Crystal record: Pd5PtC2 (C2)

This crystal was modelled from Ni3C (R-3c) by replacing 83.3% of the Ni by Pd in an ordered pattern, then replacing Ni by Pt.

Method
r2SCAN: meta-GGA DFT, gave the structure
HSE06: hybrid DFT, relaxed for itself
PBEsol: plane-wave DFT, relaxed for itself

Computing times, on virtual CPUs of a shared AMD EPYC server
Method | k-points | One run
r2SCAN | 9×9×9 | 3.7 min on 1 CPU
PBEsol | 9×9×9 | 2.1 min on 1 CPU
r2SCAN+rVV10 | 9×9×9 | 2.1 min on 1 CPU
HSE03 | 7×7×7 | 94 s on 6 CPUs
HSE06 | 7×7×7 | 93 s on 6 CPUs
One run is the wall time to compute the 8-atom cell from scratch, at fixed geometry with those k-points, plus any analysis of its bands, orbitals and charges, which differs between methods.

The formation energy's elemental references include diamond-cubic C. HSE06 tends to make a metal's bands too wide and its moments too large, so a GGA is often nearer to measurement. The density of states is a broadened average over interpolated bands, and can be 20% or more from the value at the Fermi level itself.

Structure
data_Pd5PtC2
_symmetry_space_group_name_H-M 'C2'
_symmetry_Int_Tables_number 5
_cell_length_a 8.819
_cell_length_b 5.069
_cell_length_c 5.613
_cell_angle_alpha 90
_cell_angle_beta 122.5
_cell_angle_gamma 90
loop_
_atom_site_label
_atom_site_fract_x
_atom_site_fract_y
_atom_site_fract_z
C1 0.2446 0.2474 0.2442
Pd1 0.1658 0.4165 0.4981
Pd2 0.1664 0.589 0.0004
Pd3 0 0.9125 0.5
Pt1 0 0.0818 0

Stability
At 0 K, the machine-learned potential MACE-MPA-0 finds no imaginary vibration in a supercell of 64 atoms. In r2SCAN it is unstable against its elements.

Properties
Formation energy (eV/atom): r2SCAN gives 0.148, HSE06 gives 0.087, PBEsol gives 0.149
Volume per atom (Å³): r2SCAN gives 13.23, HSE06 gives 13.10, PBEsol gives 12.89
Density of states at E_F (states/eV per atom): r2SCAN gives 0.42, HSE06 gives 0.29, PBEsol gives 0.46

It has no band gap in r2SCAN, and the states at the Fermi level are mainly Pd d and C p. It has none in HSE03 or HSE06 either.